Crystal record: Co2Mn3 (C2/m)

Co2Mn3 was modelled from Fe2Ni3 (C2/m) by replacing Fe by Co, then replacing Ni by Mn.

How was it computed?
We optimised the atoms and lattice with plane-wave PBEsol in our DFT code, keeping the symmetry. We then ran PBEsol+SOC (VASP) and AM05 (VASP) on the result. For comparison we relaxed it with the machine-learned potential MACE-MPA-0.

Computing times, on virtual CPUs of a shared AMD EPYC server
Method | k-points | One run
PBEsol (our DFT code) | 13×13×10 | 3.5 min on 1 CPU
PBEsol+SOC (VASP) | 13×13×10 | not given
AM05 (VASP) | 13×13×10 | not given
MACE-MPA-0 | n/a | under 1 s on 1 CPU
PBEsol+DMFT (w2dynamics) | 12×12×12 | not given
One run is the wall time to compute the 5-atom cell from scratch, at fixed geometry with those k-points, plus any analysis of its bands, orbitals and charges, which differs between methods. DMFT's k-points and times are for primitive cells, which can have fewer atoms, and one run covers its bands and all the iterations of its loop.

The formation energy's elemental references include antiferromagnetic fcc Mn. The density of states is a broadened average over interpolated bands, and can be 20% or more from the value at the Fermi level itself. Bulk Co2Mn3 was computed with parallel spins. At its relaxed geometry under PBEsol, the lower of two antiparallel starts ends about 30 meV per magnetic atom lower, so the moment, gap and stability given are not the ground state's.

What does the calculation predict?
Formation energy (eV/atom): MACE-MPA-0 gives −0.017
Volume per atom (Å³): MACE-MPA-0 gives 10.85
Bulk modulus (GPa): MACE-MPA-0 gives 123
Density of states at E_F (states/eV per atom): PBEsol+SOC gives 1.49, AM05 gives 1.50

The hybrid HSE06 in our DFT code has no result, as it relaxes the parent to another structure. Dynamical mean-field theory (PBEsol+DMFT in w2dynamics; U = 7.3 eV and J = 0.88 eV on Co d; U = 6 eV and J = 0.76 eV on Mn d) describes the paramagnet at 600 K. Such results depend on U and J. The paramagnet is a Fermi liquid. It has a mass enhancement of 1.8 and unscreened d moments of up to 0.8 μB.

What is known of its stability?
At 0 K, PBEsol finds no imaginary vibration at the zone centre.

Where are the atoms?
The crystal is monoclinic (C2/m). Its primitive cell in extended XYZ format, in Å:
5
Lattice="3.8618 -1.7251 -0.019 3.8618 1.7251 -0.019 -3.8706 0 3.849" pbc="T T T"
Co 2.318 0 0.752
Co 1.535 0 3.058
Mn 0 0 0
Mn -0.791 0 2.3
Mn 4.644 0 1.51